Relaxed structures: InSe

In InSe, one Se atom in 16 was replaced by P or Cl. All runs used one cell of 32 atoms, in which the atoms and the lattice relaxed.

P substituting for Se in InSe (Pnnm), 1 in 16, relaxed in PBEsol:
32
Lattice="-8.7455 -0.0104 0 4.3728 0.0052 8.1544 0.0102 11.1523 0" pbc="T T T"
In -3.93 1.284 0.002
Se -4.341 3.917 0.008
Se -4.385 7.221 0.009
In -4.993 9.826 0.107
In -0.295 9.772 0.071
Se -6.569 1.61 2.039
Se -2.128 1.618 2.039
In -6.145 4.247 2.039
In -1.756 4.246 2.039
In -2.614 6.93 2.039
In -6.919 6.971 2.039
P -6.696 9.516 2.039
Se -2.157 9.53 2.039
In -4.993 9.826 3.97
In -0.295 9.772 4.007
In -3.93 1.284 4.076
In 0.408 1.351 4.089
Se -4.341 3.917 4.069
Se 0.027 3.969 4.092
Se -4.385 7.221 4.069
Se 0.005 7.152 4.106
Se -2.151 1.612 6.113
Se 2.222 1.617 6.119
In -1.761 4.237 6.131
In 2.612 4.242 6.101
In -2.574 6.941 6.085
In 1.799 6.946 6.147
Se -2.163 9.551 6.067
Se 2.21 9.556 6.165
In -3.965 1.346 8.142
Se -4.346 3.964 8.14
Se -4.368 7.147 8.126

Cl substituting for Se in InSe (Pnnm), 1 in 16, relaxed in PBEsol:
32
Lattice="-8.4561 0.0101 0 4.228 -0.0051 8.2595 -0.0098 11.3523 0" pbc="T T T"
In -8.139 1.395 0.003
In -3.971 1.43 0.015
Se -8.424 4.05 0.012
Se -4.326 7.322 0.02
Se -0.031 7.357 0.041
Se -6.295 1.62 2.065
Se -2.111 1.634 2.065
In -6.043 4.261 2.065
In -1.815 4.287 2.065
In -6.658 7.011 2.065
In -2.445 7.044 2.065
Cl -6.284 9.654 2.065
Se -2.186 9.716 2.065
In -3.971 1.43 4.114
In 0.317 1.385 4.127
Se 0.032 4.039 4.117
Se -4.214 4.079 4.134
Se -4.326 7.322 4.11
Se -0.031 7.357 4.088
In -4.33 9.977 4.242
In -0.366 9.997 4.159
Se -2.096 1.634 6.185
Se 2.132 1.629 6.204
In -1.811 4.292 6.177
In 2.417 4.287 6.212
In -2.472 7.038 6.213
In 1.756 7.033 6.176
Se -2.17 9.706 6.21
Se 2.058 9.701 6.179
In -0.102 9.972 8.147
In 3.862 9.992 8.23
Se 0.014 4.074 8.255
